Relaxed structures: Ti2Cl3Br3

Biaxial strain was applied to a sheet of Ti2Cl3Br3 in its plane. Positive strain is tensile. Only the atoms relaxed in the strained cells.

A sheet of Ti2Cl3Br3, spin-polarized, relaxed in PBEsol (GPAW):
8
Lattice="6.0324 0 0 -3.0162 5.3134 0 0 0 16.0594" pbc="T T F"
Br 5.013 1.781 6.496
Br 1.996 3.533 6.496
Cl 2.061 0 6.832
Ti 2.993 1.871 8.078
Ti -0.023 3.442 8.078
Cl 1.035 1.877 9.496
Cl 4.051 3.436 9.496
Br 3.988 0 9.551

A sheet of Ti2Cl3Br3, +0.5% biaxial strain in its plane, spin-polarized, relaxed in PBEsol (GPAW):
8
Lattice="6.0607 0 0 -3.0304 5.341 0 0 0 16.0594" pbc="T T F"
Br 5.034 1.796 6.501
Br 2.003 3.545 6.501
Cl 2.077 0 6.836
Ti 3.006 1.879 8.078
Ti -0.024 3.462 8.078
Br 3.999 0 9.548
Cl 1.044 1.897 9.491
Cl 4.074 3.444 9.491

A sheet of Ti2Cl3Br3, +1% biaxial strain in its plane, spin-polarized, relaxed in PBEsol (GPAW):
8
Lattice="6.0909 0 0 -3.0454 5.3676 0 0 0 16.0594" pbc="T T F"
Br 5.055 1.811 6.505
Br 2.01 3.557 6.505
Cl 2.095 0 6.839
Ti 3.02 1.886 8.077
Ti -0.025 3.482 8.077
Br 4.011 0 9.545
Cl 1.053 1.916 9.487
Cl 4.099 3.452 9.487

A sheet of Ti2Cl3Br3, +2% biaxial strain in its plane, spin-polarized, relaxed in PBEsol (GPAW):
8
Lattice="6.1512 0 0 -3.0756 5.4207 0 0 0 16.0594" pbc="T T F"
Br 5.098 1.842 6.515
Br 2.022 3.578 6.515
Cl 2.133 0 6.844
Ti 3.049 1.899 8.076
Ti -0.027 3.522 8.076
Br 4.031 0 9.54
Cl 1.074 1.957 9.478
Cl 4.149 3.464 9.478
